Relaxed structures: HfTiSi2

Biaxial strain was applied to HfTiSi2 in the (100) plane. Positive strain is tensile. Indices refer to the conventional cell of the ordered crystal (P21/m). The atoms and the rest of the lattice relaxed, so that the only stress is the imposed one.

HfTiSi2 (P21/m), +1% biaxial strain in the (100) plane, relaxed in PBE (GPAW):
{"group": "P2_1/m", "cell": {"a": 5.121, "b": 3.756, "c": 6.828, "beta": 90.96}, "sites": [["Hf", "2e", 0.1299, 0.75, 0.1791], ["Si", "2e", 0.151, 0.25, 0.4638], ["Si", "2e", 0.3614, 0.25, 0.9514], ["Ti", "2e", 0.3718, 0.75, 0.6783]]}

HfTiSi2 (P21/m), +2% biaxial strain in the (100) plane, relaxed in PBE (GPAW):
{"group": "P2_1/m", "cell": {"a": 5.095, "b": 3.793, "c": 6.896, "beta": 90.97}, "sites": [["Hf", "2e", 0.1308, 0.75, 0.181], ["Si", "2e", 0.1519, 0.25, 0.4639], ["Si", "2e", 0.3605, 0.25, 0.9527], ["Ti", "2e", 0.3704, 0.75, 0.6802]]}

HfTiSi2 (P21/m), +3% biaxial strain in the (100) plane, relaxed in PBE (GPAW):
{"group": "P2_1/m", "cell": {"a": 5.067, "b": 3.83, "c": 6.963, "beta": 90.98}, "sites": [["Hf", "2e", 0.1317, 0.75, 0.183], ["Si", "2e", 0.1527, 0.25, 0.4642], ["Si", "2e", 0.3596, 0.25, 0.9542], ["Ti", "2e", 0.369, 0.75, 0.6822]]}

HfTiSi2 (P21/m), +3% biaxial strain in the (100) plane, other dimensions held, relaxed in PBE (GPAW):
{"group": "P2_1/m", "cell": {"a": 5.148, "b": 3.83, "c": 6.963, "beta": 90.98}, "sites": [["Hf", "2e", 0.1307, 0.75, 0.1809], ["Si", "2e", 0.1518, 0.25, 0.4635], ["Si", "2e", 0.3604, 0.25, 0.9526], ["Ti", "2e", 0.3701, 0.75, 0.6802]]}
